Relaxed structures: Mg2Pd3Sn2

In Mg2Pd3Sn2, every Mg atom was replaced by Ca, Sc or Ag. Each began in the structure of Mg2Pd3Sn2, and the atoms and the lattice relaxed within its symmetry.

Mg2Pd3Sn2 (R3m), relaxed in LDA (VASP):
{"group": "R3m", "cell": {"a": 4.455, "c": 21.577}, "sites": [["Mg", "3a", 0, 0, 0.5099], ["Mg", "3a", 0, 0, 0.9997], ["Pd", "3a", 0, 0, 0.1289], ["Pd", "3a", 0, 0, 0.3819], ["Pd", "3a", 0, 0, 0.8761], ["Sn", "3a", 0, 0, 0.257], ["Sn", "3a", 0, 0, 0.7505]]}

Mg2Pd3Sn2 (R3m), relaxed in OFR2 (VASP):
{"group": "R3m", "cell": {"a": 4.488, "c": 21.762}, "sites": [["Mg", "3a", 0, 0, 0.0003], ["Mg", "3a", 0, 0, 0.4903], ["Pd", "3a", 0, 0, 0.1235], ["Pd", "3a", 0, 0, 0.6184], ["Pd", "3a", 0, 0, 0.871], ["Sn", "3a", 0, 0, 0.2494], ["Sn", "3a", 0, 0, 0.7431]]}

Mg2Pd3Sn2 (R3m), relaxed in r2SCAN+D3(BJ) (our DFT code):
{"group": "R3m", "cell": {"a": 4.486, "c": 21.748}, "sites": [["Mg", "3a", 0, 0, 0.5099], ["Mg", "3a", 0, 0, 0.9997], ["Pd", "3a", 0, 0, 0.129], ["Pd", "3a", 0, 0, 0.3815], ["Pd", "3a", 0, 0, 0.8765], ["Sn", "3a", 0, 0, 0.257], ["Sn", "3a", 0, 0, 0.7505]]}

Mg2Pd3Sn2 (R3m), relaxed in HSE06 (our DFT code):
{"group": "R3m", "cell": {"a": 4.525, "c": 21.806}, "sites": [["Mg", "3a", 0, 0, 0.0002], ["Mg", "3a", 0, 0, 0.4902], ["Pd", "3a", 0, 0, 0.1239], ["Pd", "3a", 0, 0, 0.6182], ["Pd", "3a", 0, 0, 0.8711], ["Sn", "3a", 0, 0, 0.2491], ["Sn", "3a", 0, 0, 0.7432]]}

Mg2Pd3Sn2 (R3m), relaxed in WC (SIESTA):
{"group": "R3m", "cell": {"a": 4.526, "c": 21.863}, "sites": [["Mg", "3a", 0, 0, 0.0001], ["Mg", "3a", 0, 0, 0.4901], ["Pd", "3a", 0, 0, 0.1239], ["Pd", "3a", 0, 0, 0.6178], ["Pd", "3a", 0, 0, 0.8714], ["Sn", "3a", 0, 0, 0.2495], ["Sn", "3a", 0, 0, 0.7431]]}

Ca2Pd3Sn2 (R3m), relaxed in LDA (VASP):
{"group": "R3m", "cell": {"a": 4.644, "c": 22.595}, "sites": [["Ca", "3a", 0, 0, 0.0004], ["Ca", "3a", 0, 0, 0.4897], ["Pd", "3a", 0, 0, 0.1251], ["Pd", "3a", 0, 0, 0.6159], ["Pd", "3a", 0, 0, 0.872], ["Sn", "3a", 0, 0, 0.2463], ["Sn", "3a", 0, 0, 0.7465]]}

Ca2Pd3Sn2 (R3m), relaxed in OFR2 (VASP):
{"group": "R3m", "cell": {"a": 4.695, "c": 22.954}, "sites": [["Ca", "3a", 0, 0, 0.0008], ["Ca", "3a", 0, 0, 0.4895], ["Pd", "3a", 0, 0, 0.125], ["Pd", "3a", 0, 0, 0.6153], ["Pd", "3a", 0, 0, 0.8726], ["Sn", "3a", 0, 0, 0.2457], ["Sn", "3a", 0, 0, 0.7472]]}

Ca2Pd3Sn2 (R3m), relaxed in r2SCAN+D3(BJ) (our DFT code):
{"group": "R3m", "cell": {"a": 4.7, "c": 22.921}, "sites": [["Ca", "3a", 0, 0, 0.0006], ["Ca", "3a", 0, 0, 0.4896], ["Pd", "3a", 0, 0, 0.125], ["Pd", "3a", 0, 0, 0.6158], ["Pd", "3a", 0, 0, 0.8722], ["Sn", "3a", 0, 0, 0.246], ["Sn", "3a", 0, 0, 0.7468]]}

Sc2Pd3Sn2 (R3m), relaxed in LDA (VASP):
{"group": "R3m", "cell": {"a": 4.497, "c": 21.914}, "sites": [["Pd", "3a", 0, 0, 0.1219], ["Pd", "3a", 0, 0, 0.6196], ["Pd", "3a", 0, 0, 0.8715], ["Sc", "3a", 0, 0, 0.4907], ["Sc", "3a", 0, 0, 0.9996], ["Sn", "3a", 0, 0, 0.2491], ["Sn", "3a", 0, 0, 0.7435]]}

Sc2Pd3Sn2 (R3m), relaxed in OFR2 (VASP):
{"group": "R3m", "cell": {"a": 4.544, "c": 22.173}, "sites": [["Pd", "3a", 0, 0, 0.1213], ["Pd", "3a", 0, 0, 0.62], ["Pd", "3a", 0, 0, 0.8719], ["Sc", "3a", 0, 0, 0.4908], ["Sc", "3a", 0, 0, 0.9996], ["Sn", "3a", 0, 0, 0.2485], ["Sn", "3a", 0, 0, 0.7438]]}

Sc2Pd3Sn2 (R3m), relaxed in r2SCAN+D3(BJ) (our DFT code):
{"group": "R3m", "cell": {"a": 4.542, "c": 22.154}, "sites": [["Pd", "3a", 0, 0, 0.1281], ["Pd", "3a", 0, 0, 0.3801], ["Pd", "3a", 0, 0, 0.8786], ["Sc", "3a", 0, 0, 0.0003], ["Sc", "3a", 0, 0, 0.5094], ["Sn", "3a", 0, 0, 0.2563], ["Sn", "3a", 0, 0, 0.7512]]}

Sc2Pd3Sn2 (R3m), relaxed in HSE06 (our DFT code):
{"group": "R3m", "cell": {"a": 4.57, "c": 22.274}, "sites": [["Pd", "3a", 0, 0, 0.1212], ["Pd", "3a", 0, 0, 0.6201], ["Pd", "3a", 0, 0, 0.8722], ["Sc", "3a", 0, 0, 0.4905], ["Sc", "3a", 0, 0, 0.9999], ["Sn", "3a", 0, 0, 0.2481], ["Sn", "3a", 0, 0, 0.7441]]}

Ag2Pd3Sn2 (R3m), relaxed in PBEsol (our DFT code):
{"group": "R3m", "cell": {"a": 4.471, "c": 21.665}, "sites": [["Ag", "3a", 0, 0, 0.0011], ["Ag", "3a", 0, 0, 0.488], ["Pd", "3a", 0, 0, 0.1251], ["Pd", "3a", 0, 0, 0.6165], ["Pd", "3a", 0, 0, 0.8722], ["Sn", "3a", 0, 0, 0.2507], ["Sn", "3a", 0, 0, 0.7424]]}

Ag2Pd3Sn2 (R3m), relaxed in LDA (VASP):
{"group": "R3m", "cell": {"a": 4.431, "c": 21.489}, "sites": [["Ag", "3a", 0, 0, 0.001], ["Ag", "3a", 0, 0, 0.4882], ["Pd", "3a", 0, 0, 0.125], ["Pd", "3a", 0, 0, 0.6166], ["Pd", "3a", 0, 0, 0.8721], ["Sn", "3a", 0, 0, 0.2508], ["Sn", "3a", 0, 0, 0.7423]]}

Ag2Pd3Sn2 (R3m), relaxed in OFR2 (VASP):
{"group": "R3m", "cell": {"a": 4.475, "c": 21.728}, "sites": [["Ag", "3a", 0, 0, 0.0011], ["Ag", "3a", 0, 0, 0.4882], ["Pd", "3a", 0, 0, 0.1247], ["Pd", "3a", 0, 0, 0.6169], ["Pd", "3a", 0, 0, 0.8723], ["Sn", "3a", 0, 0, 0.2502], ["Sn", "3a", 0, 0, 0.7426]]}

Ag2Pd3Sn2 (R3m), relaxed in r2SCAN+D3(BJ) (our DFT code):
{"group": "R3m", "cell": {"a": 4.478, "c": 21.733}, "sites": [["Ag", "3a", 0, 0, 0.5121], ["Ag", "3a", 0, 0, 0.9988], ["Pd", "3a", 0, 0, 0.1277], ["Pd", "3a", 0, 0, 0.383], ["Pd", "3a", 0, 0, 0.8753], ["Sn", "3a", 0, 0, 0.2574], ["Sn", "3a", 0, 0, 0.7497]]}

Ag2Pd3Sn2 (R3m), relaxed in HSE06 (our DFT code):
{"group": "R3m", "cell": {"a": 4.511, "c": 21.881}, "sites": [["Ag", "3a", 0, 0, 0.0015], ["Ag", "3a", 0, 0, 0.4875], ["Pd", "3a", 0, 0, 0.1251], ["Pd", "3a", 0, 0, 0.6165], ["Pd", "3a", 0, 0, 0.8726], ["Sn", "3a", 0, 0, 0.2495], ["Sn", "3a", 0, 0, 0.7432]]}

Ag2Pd3Sn2 (R3m), relaxed in WC (SIESTA):
{"group": "R3m", "cell": {"a": 4.496, "c": 21.745}, "sites": [["Ag", "3a", 0, 0, 0.0009], ["Ag", "3a", 0, 0, 0.4883], ["Pd", "3a", 0, 0, 0.1251], ["Pd", "3a", 0, 0, 0.6165], ["Pd", "3a", 0, 0, 0.8721], ["Sn", "3a", 0, 0, 0.2508], ["Sn", "3a", 0, 0, 0.7422]]}

Ag2Pd3Sn2 (R3m), held on the lattice of Mg2Pd3Sn2, relaxed in r2SCAN (our DFT code):
{"group": "R3m", "cell": {"a": 4.514, "c": 21.904}, "sites": [["Ag", "3a", 0, 0, 0.5116], ["Ag", "3a", 0, 0, 0.999], ["Pd", "3a", 0, 0, 0.1276], ["Pd", "3a", 0, 0, 0.3829], ["Pd", "3a", 0, 0, 0.8755], ["Sn", "3a", 0, 0, 0.257], ["Sn", "3a", 0, 0, 0.7504]]}

Ag2Pd3Sn2 (R3m), held on the lattice of Mg2Pd3Sn2, relaxed in PBEsol (our DFT code):
{"group": "R3m", "cell": {"a": 4.495, "c": 21.764}, "sites": [["Ag", "3a", 0, 0, 0.0009], ["Ag", "3a", 0, 0, 0.4883], ["Pd", "3a", 0, 0, 0.125], ["Pd", "3a", 0, 0, 0.6166], ["Pd", "3a", 0, 0, 0.8722], ["Sn", "3a", 0, 0, 0.2503], ["Sn", "3a", 0, 0, 0.7426]]}

Ag2Pd3Sn2 (R3m), held on the lattice of Mg2Pd3Sn2, relaxed in LDA (VASP):
{"group": "R3m", "cell": {"a": 4.455, "c": 21.578}, "sites": [["Ag", "3a", 0, 0, 0.0008], ["Ag", "3a", 0, 0, 0.4885], ["Pd", "3a", 0, 0, 0.1249], ["Pd", "3a", 0, 0, 0.6167], ["Pd", "3a", 0, 0, 0.8721], ["Sn", "3a", 0, 0, 0.2505], ["Sn", "3a", 0, 0, 0.7425]]}

Ag2Pd3Sn2 (R3m), held on the lattice of Mg2Pd3Sn2, relaxed in OFR2 (VASP):
{"group": "R3m", "cell": {"a": 4.488, "c": 21.761}, "sites": [["Ag", "3a", 0, 0, 0.5117], ["Ag", "3a", 0, 0, 0.999], ["Pd", "3a", 0, 0, 0.1277], ["Pd", "3a", 0, 0, 0.383], ["Pd", "3a", 0, 0, 0.8753], ["Sn", "3a", 0, 0, 0.2573], ["Sn", "3a", 0, 0, 0.7499]]}

Ag2Pd3Sn2 (R3m), held on the lattice of Mg2Pd3Sn2, relaxed in r2SCAN+D3(BJ) (our DFT code):
{"group": "R3m", "cell": {"a": 4.486, "c": 21.747}, "sites": [["Ag", "3a", 0, 0, 0.0011], ["Ag", "3a", 0, 0, 0.4879], ["Pd", "3a", 0, 0, 0.1247], ["Pd", "3a", 0, 0, 0.617], ["Pd", "3a", 0, 0, 0.8723], ["Sn", "3a", 0, 0, 0.2503], ["Sn", "3a", 0, 0, 0.7427]]}

Ag2Pd3Sn2 (R3m), held on the lattice of Mg2Pd3Sn2, relaxed in HSE06 (our DFT code):
{"group": "R3m", "cell": {"a": 4.525, "c": 21.807}, "sites": [["Ag", "3a", 0, 0, 0.0014], ["Ag", "3a", 0, 0, 0.4871], ["Pd", "3a", 0, 0, 0.1254], ["Pd", "3a", 0, 0, 0.6165], ["Pd", "3a", 0, 0, 0.8725], ["Sn", "3a", 0, 0, 0.2498], ["Sn", "3a", 0, 0, 0.7433]]}
